As2O2Te (I4/mmm)

As2O2Te was built from Bi2O2Te (I4/mmm) by replacing Bi by As.

Our DFT code relaxed the cell in r2SCAN, with our DFT code's soft PAW datasets, plane waves to 500 eV, Gaussian smearing of 0.1 eV. A copy was also relaxed with the hybrid HSE06 (our DFT code) and PBEsol (our DFT code).

Computing times, on virtual CPUs of a shared AMD EPYC server
Method | k-points | One run
r2SCAN (our DFT code) | 10×10×10 | 36 s on 1 CPU
r2SCAN (VASP) | 10×10×10 | not given
PBEsol (our DFT code) | 10×10×10 | 31 s on 1 CPU
rMS-RPBEl (VASP) | 10×10×10 | not given
r2SCAN+D3(BJ)-ATM (our DFT code) | 10×10×10 | 26 s on 1 CPU
HSE06 (our DFT code) | 8×8×8 | 54 s on 4 CPUs
HISS (our DFT code) | 8×8×8 | 45 s on 4 CPUs
RPA@r2SCAN (VASP) | n/a | not given
One run is the wall time to compute the 5-atom cell from scratch, at fixed geometry with those k-points, plus any analysis of its bands, orbitals and charges, which differs between methods. The RPA's time for a cell covers about twenty starts of its program, on the primitive cell and several k-meshes, which count as one run.

A machine-learned potential finds that this structure, once disturbed, distorts and gains at least 228 meV per atom. HSE06 tends to make a metal's bands too wide and its moments too large, so a GGA is often nearer to measurement. The density of states is a broadened average over interpolated bands, and can be 20% or more from the value at the Fermi level itself.

data_As2O2Te
_symmetry_space_group_name_H-M 'I4/mmm'
_symmetry_Int_Tables_number 139
_cell_length_a 3.652
_cell_length_b 3.652
_cell_length_c 11.893
_cell_angle_alpha 90
_cell_angle_beta 90
_cell_angle_gamma 90
loop_
_atom_site_label
_atom_site_fract_x
_atom_site_fract_y
_atom_site_fract_z
O1 0 0.5 0.25
Te1 0 0 0
As1 0 0 0.3422

Formation energy (eV/atom): r2SCAN gives −0.312, HSE06 gives −0.240, PBEsol gives −0.474
Volume per atom (Å³): r2SCAN gives 15.86, HSE06 gives 15.51, PBEsol gives 15.45
Density of states at E_F (states/eV per atom): r2SCAN gives 0.13, HSE06 gives 0.10, PBEsol gives 0.13
Highest phonon at Γ (cm⁻¹): r2SCAN gives 381, HSE06 gives 400, PBEsol gives 393

It has no band gap in r2SCAN, and the states at the Fermi level are mainly As p and Te p. It has none in HSE06 or HISS either. In VASP, r2SCAN gives a formation energy of −0.357 eV/atom. LDA in the program VASP disagrees on the formation energy, giving −0.686 eV/atom.

At 0 K, r2SCAN finds it unstable, with imaginary vibration at the zone centre (down to 260i cm⁻¹). The RPA's numerical error is about 5 meV per atom in a crystal with a clear gap and 15 in one without, or at times three times that, so it doesn't resolve smaller differences. In RPA@r2SCAN (VASP), at the r2SCAN geometry, this crystal's formation energy from the elements is −0.398 eV/atom.